Li4RuMnO6 (C2)

The starting structure is that of Li4RuCoO6 (C2), with Co replaced by Mn.

VASP relaxed the atoms and the lattice in PBE+U, with PBE PAW potentials (Li_sv, O, Mn_pv, Ru_pv), a 520 eV cutoff, Gaussian smearing of 0.05 eV, U = 3.9 eV on Mn d and 6×6×5 k-points along the computed cell's own vectors. r2SCAN was run once at that geometry, with no U, from the same starting spins. The spins are collinear and spin–orbit coupling is left out, so no moment has an orbital part. An atom's moment is the part within a sphere round it, so the atoms' moments needn't add up to the cell's. In a test, such moments on V to Ni lay typically 0.2 to 0.4 μB from measured ordered moments. In a test, a search of spin orders like the one below ended with antiparallel spins for three in four known antiferromagnets, and with parallel ones for seven in eight ferromagnets.

Computing times, on virtual CPUs of a shared server
Method | k-points | Work | Runs | Total CPU time
PBE+U (VASP) | 6×6×5 | 1 cell of 12 atoms, relaxed | 12 | 78 min
r2SCAN (VASP) | 6×6×5 | 1 cell of 12 atoms, fixed geometry | 1 | 14 min
A total includes any relaxation, mostly from another method's geometry, and further runs for band edges, spin states, other properties or references, whose cells and meshes can differ.

The PBE+U formation energy is against the pure elements, each relaxed by the same method but with no U on Mn. It includes the fitted corrections of Wang et al. (2021) that the Materials Project uses: −0.687 eV for each O and −1.668 eV for each Mn. In a test on known compounds, such values lay typically 0.05 eV per atom from measured enthalpies, and over 0.18 in one case of ten. It doesn't show whether the crystal is stable against other compounds.

The crystal is monoclinic (C2). Its 12-atom cell in fractional coordinates:
a, b, c = 5.145, 5.145, 5.09 Å; α, β, γ = 98.87°, 98.87°, 120.94°
Li 0.3258 0.6742 0
Li 0.6705 0.3295 0
Li 0.0084 0.9916 0
Li 0.1653 0.8347 0.5
O 0.9028 0.5597 0.7353
O 0.2434 0.2661 0.7245
O 0.6018 0.9197 0.7362
O 0.0803 0.3982 0.2638
O 0.4403 0.0972 0.2647
O 0.7339 0.7566 0.2755
Mn 0.4973 0.5027 0.5
Ru 0.8302 0.1698 0.5

Spin moments in μB, in the same order of atoms:
PBE+U: 0.00 0.00 0.00 0.00 −0.08 −0.12 −0.16 −0.16 −0.08 −0.12 3.72 −1.85
r2SCAN: 0.00 0.00 0.00 0.00 −0.05 −0.09 −0.14 −0.14 −0.05 −0.09 3.47 −1.86

Net spin moment of the 12-atom cell: PBE+U gives 1.00 μB, r2SCAN gives 1.00 μB
Formation energy: PBE+U gives −2.045 eV/atom
Volume: PBE+U gives 9.15 Å³ per atom

In PBE+U the state given has antiparallel spins that don't cancel, and a gap at the computed k-points. Its spins started with sizes of 5 μB on Mn and 2 μB on Ru. The crystal was first relaxed from a start with parallel spins, and two other patterns of signs were then tried at that geometry. The lower lay 11 meV per atom of Mn or Ru below the first state, so it was relaxed in its turn and is the one given. The first had parallel spins, with a net moment of 5.00 μB for this cell. An order that wasn't tried may lie lower. The relaxation kept the symmetry of the atoms and their starting spins. Any distortions of under 0.02 Å were then averaged out.